Relaxed structures: YRhZn4

In YRhZn4, one Y atom in 4 was replaced by Sc, La or Hf. All runs used one cell of 24 atoms, in which the atoms and the lattice relaxed.

YRhZn4 (F-43m), relaxed in r2SCAN+D3(BJ)-ATM:
{"group": "F-43m", "cell": {"a": 7.155}, "sites": [["Rh", "4c", 0.25, 0.25, 0.25], ["Y", "4a", 0, 0, 0], ["Zn", "16e", 0.1237, 0.1237, 0.6237]]}

Sc substituting for Y in YRhZn4 (F-43m), 1 in 4, relaxed in r2SCAN:
{"group": "P-43m", "cell": {"a": 7.139}, "sites": [["Rh", "4e", 0.2457, 0.2457, 0.2457], ["Sc", "1a", 0, 0, 0], ["Y", "3c", 0, 0.5, 0.5], ["Zn", "4e", 0.3757, 0.3757, 0.6243], ["Zn", "12i", 0.1215, 0.1215, 0.628]]}

Sc substituting for Y in YRhZn4 (F-43m), 1 in 4, relaxed in PBEsol:
{"group": "P-43m", "cell": {"a": 7.093}, "sites": [["Rh", "4e", 0.246, 0.246, 0.246], ["Sc", "1a", 0, 0, 0], ["Y", "3c", 0, 0.5, 0.5], ["Zn", "4e", 0.3756, 0.3756, 0.6244], ["Zn", "12i", 0.1218, 0.1218, 0.6279]]}

Sc substituting for Y in YRhZn4 (F-43m), 1 in 4, relaxed in r2SCAN+D3(BJ)-ATM:
{"group": "P-43m", "cell": {"a": 7.113}, "sites": [["Rh", "4e", 0.2458, 0.2458, 0.2458], ["Sc", "1a", 0, 0, 0], ["Y", "3c", 0, 0.5, 0.5], ["Zn", "4e", 0.3757, 0.3757, 0.6243], ["Zn", "12i", 0.1216, 0.1216, 0.628]]}

La substituting for Y in YRhZn4 (F-43m), 1 in 4, relaxed in r2SCAN:
{"group": "P-43m", "cell": {"a": 7.234}, "sites": [["La", "1a", 0, 0, 0], ["Rh", "4e", 0.2548, 0.2548, 0.2548], ["Y", "3c", 0, 0.5, 0.5], ["Zn", "4e", 0.3772, 0.3772, 0.6228], ["Zn", "12i", 0.1263, 0.1263, 0.6184]]}

La substituting for Y in YRhZn4 (F-43m), 1 in 4, relaxed in PBEsol:
{"group": "P-43m", "cell": {"a": 7.182}, "sites": [["La", "1a", 0, 0, 0], ["Rh", "4e", 0.2544, 0.2544, 0.2544], ["Y", "3c", 0, 0.5, 0.5], ["Zn", "4e", 0.377, 0.377, 0.623], ["Zn", "12i", 0.1262, 0.1262, 0.6189]]}

La substituting for Y in YRhZn4 (F-43m), 1 in 4, relaxed in r2SCAN+D3(BJ)-ATM:
{"group": "P-43m", "cell": {"a": 7.207}, "sites": [["La", "1a", 0, 0, 0], ["Rh", "4e", 0.2546, 0.2546, 0.2546], ["Y", "3c", 0, 0.5, 0.5], ["Zn", "4e", 0.3771, 0.3771, 0.6229], ["Zn", "12i", 0.1263, 0.1263, 0.6185]]}

Hf substituting for Y in YRhZn4 (F-43m), 1 in 4, spin-polarized, relaxed in r2SCAN:
{"group": "P-43m", "cell": {"a": 7.157}, "sites": [["Hf", "1a", 0, 0, 0], ["Rh", "4e", 0.2342, 0.2342, 0.2342], ["Y", "3c", 0, 0.5, 0.5], ["Zn", "4e", 0.3763, 0.3763, 0.6237], ["Zn", "12i", 0.122, 0.122, 0.6279]]}

Hf substituting for Y in YRhZn4 (F-43m), 1 in 4, spin-polarized, relaxed in PBEsol:
{"group": "P-43m", "cell": {"a": 7.109}, "sites": [["Hf", "1a", 0, 0, 0], ["Rh", "4e", 0.2354, 0.2354, 0.2354], ["Y", "3c", 0, 0.5, 0.5], ["Zn", "4e", 0.3762, 0.3762, 0.6238], ["Zn", "12i", 0.1222, 0.1222, 0.6276]]}

Hf substituting for Y in YRhZn4 (F-43m), 1 in 4, spin-polarized, relaxed in r2SCAN+D3(BJ)-ATM:
{"group": "P-43m", "cell": {"a": 7.13}, "sites": [["Hf", "1a", 0, 0, 0], ["Rh", "4e", 0.2355, 0.2355, 0.2355], ["Y", "3c", 0, 0.5, 0.5], ["Zn", "4e", 0.3763, 0.3763, 0.6237], ["Zn", "12i", 0.122, 0.122, 0.6278]]}
